Crystal record: MgNbCo4Ga2 (P4/mmm)

This crystal was modelled from MgVRh4Ga2 (P4/mmm) by replacing Rh by Co, then replacing V by Nb.

VASP relaxed the cell in r2SCAN, with PBE PAW potentials (Mg, Co, Ga_d, Nb_sv), a 500 eV cutoff, Gaussian smearing of 0.1 eV. A copy was also relaxed with PBEsol (GPAW) and the machine-learned potential MACE-MPA-0.

Computing times, on virtual CPUs of a shared Intel Xeon server
Method | k-points | One run
r2SCAN (VASP) | 9×9×6 | not given
PBEsol (GPAW) | 9×9×6 | 2.6 min on 6 CPUs
LAK (VASP) | 9×9×6 | not given
MACE-MPA-0 | n/a | under 1 s on 1 CPU
PBEsol+DMFT (w2dynamics) | 12×12×8 | not given
One run is the wall time to compute the 8-atom cell from scratch, at fixed geometry with those k-points, plus any analysis of its bands, orbitals and charges, which differs between methods. DMFT's k-points and times are for primitive cells, which can have fewer atoms, and one run covers its bands and all the iterations of its loop.

r2SCAN tends to overstate a metal's moments. Optical values are for the mean permittivity over polarisations, from direct transitions, broadened by 0.1 eV or more, and lack excitons, local fields and phonons. They have a k-mesh of their own (14×14×10), which can leave them a few per cent off. Free electrons have Gaussian fillings of 0.2 eV here, and an assumed damping of 0.1 eV. In tests on known metals, the reflectance of orange or red light was typically 5 points off, but up to 30 in coloured ones such as copper and gold. In tests on known crystals, the index and extinction at 193 nm were typically 0.1 off, and at times 0.6. The density of states is a broadened average over interpolated bands, and can be 20% or more from the value at the Fermi level itself. The spins were started parallel, and another order may lie lower.

The crystal is tetragonal (P4/mmm). Its primitive cell in POSCAR format:
MgNbCo4Ga2
1.0
4.1681 0 0
0 4.1681 0
0 0 5.7701
Mg Nb Ga Co
1 1 2 4
Direct
0 0 0
0.5 0.5 0.5
0 0 0.5
0.5 0.5 0
0 0.5 0.2531
0 0.5 0.7469
0.5 0 0.2531
0.5 0 0.7469

Property | r2SCAN | PBEsol | MACE-MPA-0
Formation energy (eV/atom) | −0.201 | −0.269 | −0.239
Spin moment per atom (μB) | 0.20 | 0.13 | n/a
Volume per atom (Å³) | 12.53 | 12.42 | 12.91
Reflectance at 589 nm (%) | 52.5 | 51.6 | n/a
Refractive index at 589 nm | 4.19 | 3.37 | n/a
Extinction coefficient at 193 nm | 2.08 | 2.01 | n/a
Bulk modulus (GPa) | n/a | n/a | 149
Density of states at E_F (states/eV per atom) | 0.50 | 0.64 | n/a

It has no band gap in r2SCAN, and the states at the Fermi level are mainly Co d. Dynamical mean-field theory (PBEsol+DMFT in w2dynamics; U = 7.3 eV and J = 0.88 eV on Co d; U = 3 eV and J = 0.48 eV on Nb d) describes the paramagnet at 600 K. Such results depend on U and J. The paramagnet is a Fermi liquid. It has a mass enhancement of 1.6 and no large unscreened d moment.

At 0 K, MACE-MPA-0 finds no imaginary vibration in a supercell of 64 atoms.